Relaxed structures: AuIn3

Biaxial strain was applied to AuIn3 in the (001) plane. Positive strain is tensile. Indices refer to the conventional cell of the ordered crystal (C2/m). On the hexagonal axes of the simpler crystal in which In and Au aren't told apart, (001) is of the type {0001}. The atoms and the rest of the lattice relaxed, so that the only stress is the imposed one.

AuIn3 (C2/m), unstable to distortion according to a learned potential, relaxed in PBEsol (VASP):
{"group": "C2/m", "cell": {"a": 6.179, "b": 3.576, "c": 8.83, "beta": 104.8}, "sites": [["Au", "2c", 0, 0, 0.5], ["In", "2b", 0, 0.5, 0], ["In", "4i", 0.2451, 0.5, 0.7221]]}

AuIn3 (C2/m), -0.75% biaxial strain in the (001) plane, relaxed in PBEsol (VASP):
{"group": "C2/m", "cell": {"a": 6.134, "b": 3.548, "c": 8.878, "beta": 104.53}, "sites": [["Au", "2c", 0, 0, 0.5], ["In", "2b", 0, 0.5, 0], ["In", "4i", 0.2449, 0.5, 0.7227]]}

AuIn3 (C2/m), -1.5% biaxial strain in the (001) plane, relaxed in PBEsol (VASP):
{"group": "C2/m", "cell": {"a": 6.088, "b": 3.521, "c": 8.933, "beta": 104.14}, "sites": [["Au", "2c", 0, 0, 0.5], ["In", "2b", 0, 0.5, 0], ["In", "4i", 0.2442, 0.5, 0.7232]]}

AuIn3 (C2/m), -2.25% biaxial strain in the (001) plane, relaxed in PBEsol (VASP):
{"group": "C2/m", "cell": {"a": 6.042, "b": 3.495, "c": 8.982, "beta": 103.63}, "sites": [["Au", "2c", 0, 0, 0.5], ["In", "2b", 0, 0.5, 0], ["In", "4i", 0.2431, 0.5, 0.7235]]}

AuIn3 (C2/m), -2.25% biaxial strain in the (001) plane, other dimensions held, relaxed in PBEsol (VASP):
{"group": "C2/m", "cell": {"a": 6.042, "b": 3.495, "c": 8.818, "beta": 104.49}, "sites": [["Au", "2c", 0, 0, 0.5], ["In", "2b", 0, 0.5, 0], ["In", "4i", 0.2458, 0.5, 0.7253]]}
